Crystal record: SrMg5Te6 (C2/m)

This crystal was modelled from SrCa5Te6 (C2/m) by replacing Ca by Mg.

How was it computed?
We optimised the atoms and lattice with plane-wave r2SCAN in VASP, keeping the symmetry. We then ran the hybrid HSE06 (VASP) on the result. For comparison we relaxed it with PBEsol (VASP).

Computing times, on virtual CPUs of a shared Intel Xeon server
Method | k-points | One run
r2SCAN (VASP) | 5×5×5 | 4 min on 8 CPUs
PBEsol (VASP) | 5×5×5 | 5.1 min on 1 CPU
HSE06 (VASP) | 2×2×2 | 2 min on 4 CPUs
One run is the wall time to compute the 12-atom cell from scratch, at fixed geometry with those k-points, plus any analysis of its bands, orbitals and charges, which differs between methods. Semilocal runs correct the energies, forces and stresses of HSE06 (VASP) for a coarse k-mesh, and a single run's time leaves them out.

Spin-orbit coupling is left out of the properties listed below, though the crystal holds Te. The HSE06 k-mesh is coarse, which can put its gap about 0.1 eV off.

Where are the atoms?
The crystal is monoclinic (C2/m). Its primitive cell in POSCAR format:
SrMg5Te6
1.0
3.727 -6.4647 0.0018
3.727 6.4647 0.0018
-2.4826 0 7.0181
Mg Sr Te
5 1 6
Direct
0.5 0.5 0.5
0.6698 0.3302 0
0.3302 0.6698 0
0.8362 0.1638 0.5
0.1638 0.8362 0.5
0 0 0
0.2635 0.2635 0.7338
0.7365 0.7365 0.2662
0.9114 0.5571 0.7419
0.0886 0.4429 0.2581
0.4429 0.0886 0.2581
0.5571 0.9114 0.7419

Sr has 6 Te at 3.21 to 3.22 Å; Mg has 6 Te at 2.86 to 3.09 Å.

What does the calculation predict?
Band gap (eV): r2SCAN gives 1.42, HSE06 gives 1.56, PBEsol gives 0.90
Formation energy (eV/atom): r2SCAN gives −1.128, PBEsol gives −0.953
Volume per atom (Å³): r2SCAN gives 28.19, PBEsol gives 27.48
Harmonic-mean electron mass (m_e): r2SCAN gives 0.304, HSE06 gives 0.285, PBEsol gives 0.283
Harmonic-mean hole mass (m_e): r2SCAN gives 0.35, HSE06 gives 0.32, PBEsol gives 0.33

In r2SCAN the gap is indirect; the valence edge is mainly Te p; the conduction edge is mainly Mg s.

What is known of its stability?
At 0 K, the machine-learned potential PET-MAD-S 1.6 finds no imaginary vibration at the zone centre.